Relaxed structures: AgGaO2

One point defect at a time was put into AgGaO2: Ga vacancy; Ga interstitial. The perfect cell has 32 atoms. Its lattice was held, and the atoms relaxed.

A neutral Ga vacancy in AgGaO2 (P63/mmc), 32-atom cell, spin-polarized, relaxed in PBE (VASP):
{"group": "P-3m1", "cell": {"a": 6.077, "c": 12.523}, "sites": [["Ag", "2d", "1/3", "2/3", 0.7498], ["Ag", "6i", 0.1705, 0.3409, 0.2479], ["Ga", "1b", 0, 0, 0.5], ["Ga", "3e", 0, 0.5, 0], ["Ga", "3f", 0, 0.5, 0.5], ["O", "2d", "1/3", "2/3", 0.5809], ["O", "2d", "1/3", "2/3", 0.9151], ["O", "6i", 0.1663, 0.3326, 0.4181], ["O", "6i", 0.1799, 0.3597, 0.0847]]}

A neutral Ga interstitial in AgGaO2 (P63/mmc), 32-atom cell, relaxed in PBE (VASP):
33
Lattice="6.0771 0 0 -3.0386 5.263 0 0 0 12.5229" pbc="T T T"
Ga 3.44 0.232 0.008
O 0.403 1.987 0.958
O 3.436 2.006 0.98
O -1.148 4.6 0.954
O 1.936 4.605 0.98
Ag 1.802 1.203 2.625
Ag 0.423 3.591 2.625
Ag 4.969 1.115 3.049
Ag 3.429 3.734 3.034
Ga -0.166 5.167 4.363
O -1.663 4.303 5.346
O -0.181 1.65 5.387
O 2.874 1.525 5.481
O 1.238 4.358 5.481
Ga 1.332 2.524 6.302
Ga 4.41 2.538 6.319
Ga 2.883 5.182 6.319
Ga -0.116 5.196 6.946
O 2.874 3.414 7.273
O 1.308 0.794 7.456
O 4.483 0.834 7.49
O -0.178 3.368 7.456
Ag 3.146 3.571 9.361
Ag 1.604 0.959 9.502
Ag 4.705 0.962 9.52
Ag 0.114 3.541 9.502
O 3.432 3.736 11.432
O 1.922 1.105 11.52
O 4.957 1.108 11.538
O 0.398 3.744 11.52
Ga 1.941 2.875 12.442
Ga 0.39 0.204 12.484
Ga -1.148 2.867 12.484
